Crystal record: Ca2RuAg3O6 (C2/m)

The starting structure is a calculated one from the Alexandria database (agm004623766).

We optimised the atoms and lattice with plane-wave r2SCAN in VASP, keeping the symmetry. We then ran the hybrid HSE06 (VASP) on the result. For comparison we relaxed it with PBEsol (Quantum ESPRESSO) and the machine-learned potential MACE-MPA-0.

Computing times, on virtual CPUs of a shared Intel Xeon server
Method | k-points | One run
r2SCAN (VASP) | 7×7×5 | not given
r2SCAN (GPAW) | 7×7×5 | 19 min on 8 CPUs
PBEsol (Quantum ESPRESSO) | 7×7×5 | not given
HSE06 (VASP) | 4×4×3 | not given
MACE-MPA-0 | n/a | under 1 s on 1 CPU
PBEsol+DMFT (w2dynamics) | 8×8×6 | not given
One run is the wall time to compute the 12-atom cell from scratch, at fixed geometry with those k-points, plus any analysis of its bands, orbitals and charges, which differs between methods. DMFT's k-points and times are for primitive cells, which can have fewer atoms, and one run covers its bands and all the iterations of its loop.

The density of states is a broadened average over interpolated bands, and can be 20% or more from the value at the Fermi level itself. The spins were started parallel, and another order may lie lower.

The crystal is monoclinic, C2/m (No. 12), with a = 5.756 Å, b = 10.024 Å, c = 6.541 Å, β = 107.6°. Its sites are O 4i (0.154, 0, 0.328), 8j (0.084, 0.3564, 0.329); Ca 4h (0, 0.1668, 1/2); Ru 2d (0, 1/2, 1/2); Ag 2a (0, 0, 0), 4g (0, 0.3539, 0).

At 0 K, MACE-MPA-0 finds no imaginary vibration at the zone centre.

Property | r2SCAN | HSE06 | PBEsol | MACE-MPA-0
Band gap (eV) | 0.42 | 1.52 | 0.00 | n/a
Formation energy (eV/atom) | −1.576 | n/a | −1.404 | −1.490
Spin moment per atom (μB) | 0.25 | 0.25 | 0.24 | n/a
Volume per atom (Å³) | 14.98 | n/a | 14.60 | 15.34
Bulk modulus (GPa) | n/a | n/a | n/a | 85
Density of states within 0.4 eV of E_F (states/eV per atom) | n/a | n/a | 0.26 | n/a

In r2SCAN the valence edge is mainly Ag d, O p and Ru d; the conduction edge is mainly Ru d. Dynamical mean-field theory (PBEsol+DMFT in w2dynamics; U = 4.8 eV and J = 0.62 eV on Ru d; a static U of 8 eV on O p) describes the paramagnet at 600 K. Such results depend on U and J, and a gap is typically 0.6 eV off. The paramagnet is an insulator, whose states are 18% Ru d just below the gap and 73% just above. It has a gap of about 0.9 eV and unscreened d moments of up to 2.4 μB.